Relaxed structures: TaRuCoPt

In TaRuCoPt, one Co atom in 8 was replaced by Fe, Ni or Zn. All runs used one cell of 32 atoms, in which the atoms and the lattice relaxed.

TaRuCoPt (Pmmm), relaxed in PBEsol:
{"group": "Pmmm", "cell": {"a": 3.723, "b": 3.765, "c": 3.92}, "sites": [["Co", "1d", 0.5, 0, 0.5], ["Pt", "1g", 0, 0.5, 0.5], ["Ru", "1f", 0.5, 0.5, 0], ["Ta", "1a", 0, 0, 0]]}

TaRuCoPt (Pmmm), relaxed in HSE06:
{"group": "Pmmm", "cell": {"a": 3.741, "b": 3.744, "c": 3.939}, "sites": [["Co", "1d", 0.5, 0, 0.5], ["Pt", "1g", 0, 0.5, 0.5], ["Ru", "1f", 0.5, 0.5, 0], ["Ta", "1a", 0, 0, 0]]}

Fe substituting for Co in TaRuCoPt (Pmmm), 1 in 8, spin-polarized, relaxed in PBEsol:
{"group": "Fmmm", "cell": {"a": 7.841, "b": 14.928, "c": 15.053}, "sites": [["Co", "4b", 0, 0, 0.5], ["Co", "8c", 0, 0.25, 0.25], ["Co", "8h", 0, 0.25, 0.5], ["Co", "8i", 0, 0, 0.2496], ["Fe", "4a", 0, 0, 0], ["Pt", "16m", 0, 0.125, 0.3747], ["Pt", "16m", 0, 0.1255, 0.1248], ["Ru", "16j", 0.25, 0.25, 0.1255], ["Ru", "16n", 0.2499, 0, 0.1243], ["Ta", "16k", 0.25, 0.1248, 0.25], ["Ta", "16o", 0.2489, 0.1257, 0.5]]}

Fe substituting for Co in TaRuCoPt (Pmmm), 1 in 8, spin-polarized, relaxed in r2SCAN (doubtful):
{"group": "Fmmm", "cell": {"a": 7.922, "b": 14.94, "c": 15.425}, "sites": [["Co", "4b", 0, 0, 0.5], ["Co", "8c", 0, 0.25, 0.25], ["Co", "8h", 0, 0.2493, 0], ["Co", "8i", 0, 0, 0.2498], ["Fe", "4a", 0, 0, 0], ["Pt", "16m", 0, 0.1243, 0.1249], ["Pt", "16m", 0, 0.1254, 0.3748], ["Ru", "16k", 0.25, 0.1253, 0.25], ["Ru", "16o", 0.2483, 0.1254, 0.5], ["Ta", "16j", 0.25, 0.25, 0.1246], ["Ta", "16n", 0.2474, 0, 0.3738]]}

Ni substituting for Co in TaRuCoPt (Pmmm), 1 in 8, relaxed in PBEsol:
{"group": "Fmmm", "cell": {"a": 7.854, "b": 14.908, "c": 15.037}, "sites": [["Co", "4b", 0, 0, 0.5], ["Co", "8c", 0, 0.25, 0.25], ["Co", "8h", 0, 0.25, 0.5], ["Co", "8i", 0, 0, 0.2498], ["Ni", "4a", 0, 0, 0], ["Pt", "16m", 0, 0.1251, 0.3747], ["Pt", "16m", 0, 0.1252, 0.1253], ["Ru", "16j", 0.25, 0.25, 0.125], ["Ru", "16n", 0.2498, 0, 0.3751], ["Ta", "16k", 0.25, 0.1247, 0.25], ["Ta", "16o", 0.2482, 0.1259, 0.5]]}

Ni substituting for Co in TaRuCoPt (Pmmm), 1 in 8, relaxed in r2SCAN:
{"group": "Fmmm", "cell": {"a": 7.911, "b": 14.986, "c": 15.045}, "sites": [["Co", "4b", 0, 0, 0.5], ["Co", "8c", 0, 0.25, 0.25], ["Co", "8h", 0, 0.25, 0.5], ["Co", "8i", 0, 0, 0.2498], ["Ni", "4a", 0, 0, 0], ["Pt", "16m", 0, 0.1251, 0.3747], ["Pt", "16m", 0, 0.1252, 0.1253], ["Ru", "16j", 0.25, 0.25, 0.1251], ["Ru", "16n", 0.25, 0, 0.3751], ["Ta", "16k", 0.25, 0.1247, 0.25], ["Ta", "16o", 0.2482, 0.1259, 0.5]]}

Zn substituting for Co in TaRuCoPt (Pmmm), 1 in 8, relaxed in PBEsol:
{"group": "Fmmm", "cell": {"a": 7.889, "b": 14.986, "c": 14.994}, "sites": [["Co", "4b", 0, 0, 0.5], ["Co", "8c", 0, 0.25, 0.25], ["Co", "8h", 0, 0.2494, 0], ["Co", "8i", 0, 0, 0.2487], ["Pt", "16m", 0, 0.1253, 0.374], ["Pt", "16m", 0, 0.1262, 0.1256], ["Ru", "16j", 0.25, 0.25, 0.1261], ["Ru", "16n", 0.2481, 0, 0.376], ["Ta", "16k", 0.25, 0.1237, 0.25], ["Ta", "16o", 0.2427, 0.1296, 0.5], ["Zn", "4a", 0, 0, 0]]}

Zn substituting for Co in TaRuCoPt (Pmmm), 1 in 8, relaxed in r2SCAN:
{"group": "Fmmm", "cell": {"a": 7.948, "b": 14.997, "c": 15.067}, "sites": [["Co", "4a", 0, 0, 0], ["Co", "8c", 0, 0.25, 0.25], ["Co", "8h", 0, 0.2488, 0.5], ["Co", "8i", 0, 0, 0.2508], ["Pt", "16m", 0, 0.1258, 0.3737], ["Pt", "16m", 0, 0.1262, 0.1253], ["Ru", "16k", 0.25, 0.1263, 0.25], ["Ru", "16o", 0.2484, 0.1237, 0], ["Ta", "16j", 0.25, 0.25, 0.1235], ["Ta", "16n", 0.2427, 0, 0.1299], ["Zn", "4b", 0, 0, 0.5]]}

Zn substituting for Co in TaRuCoPt (Pmmm), 1 in 8, relaxed in HSE06:
{"group": "Fmmm", "cell": {"a": 7.937, "b": 14.913, "c": 15.041}, "sites": [["Co", "4b", 0, 0, 0.5], ["Co", "8c", 0, 0.25, 0.25], ["Co", "8h", 0, 0.2487, 0], ["Co", "8i", 0, 0, 0.2491], ["Pt", "16m", 0, 0.1259, 0.3748], ["Pt", "16m", 0, 0.126, 0.1265], ["Ru", "16k", 0.25, 0.1262, 0.25], ["Ru", "16o", 0.2488, 0.1243, 0.5], ["Ta", "16j", 0.25, 0.25, 0.1235], ["Ta", "16n", 0.2426, 0, 0.3699], ["Zn", "4a", 0, 0, 0]]}
